Relaxed structures: CoNiSi4

Superlattices of CoNiSi4 and CoNiGe4 were built with (001) interfaces. Each has n planes of Si and then n of Ge, and n was varied. Each stands free: its atoms and lattice relaxed, so the two kinds of layer share one in-plane lattice. The two pure crystals are given unstrained, in the same structure.

CoNiSi2Ge2 (P4mm), 1 + 1 superlattice, relaxed in PBEsol (GPAW):
{"group": "P4mm", "cell": {"a": 3.886, "c": 5.471}, "sites": [["Co", "1a", 0, 0, 0.9823], ["Ge", "2c", 0, 0.5, 0.2469], ["Ni", "1b", 0.5, 0.5, 0.5169], ["Si", "2c", 0, 0.5, 0.7535]]}

CoNiSi2Ge2 (P4/mmm), 2 + 2 superlattice, relaxed in PBEsol (GPAW):
{"group": "P4/mmm", "cell": {"a": 3.875, "c": 10.998}, "sites": [["Co", "2g", 0, 0, 0.2643], ["Ge", "4i", 0, 0.5, 0.1329], ["Ni", "1c", 0.5, 0.5, 0], ["Ni", "1d", 0.5, 0.5, 0.5], ["Si", "4i", 0, 0.5, 0.3793]]}

CoNiGe4 (P4/mmm), relaxed in PBEsol (GPAW):
{"group": "P4/mmm", "cell": {"a": 3.975, "c": 5.616}, "sites": [["Co", "1a", 0, 0, 0], ["Ge", "4i", 0, 0.5, 0.2469], ["Ni", "1d", 0.5, 0.5, 0.5]]}
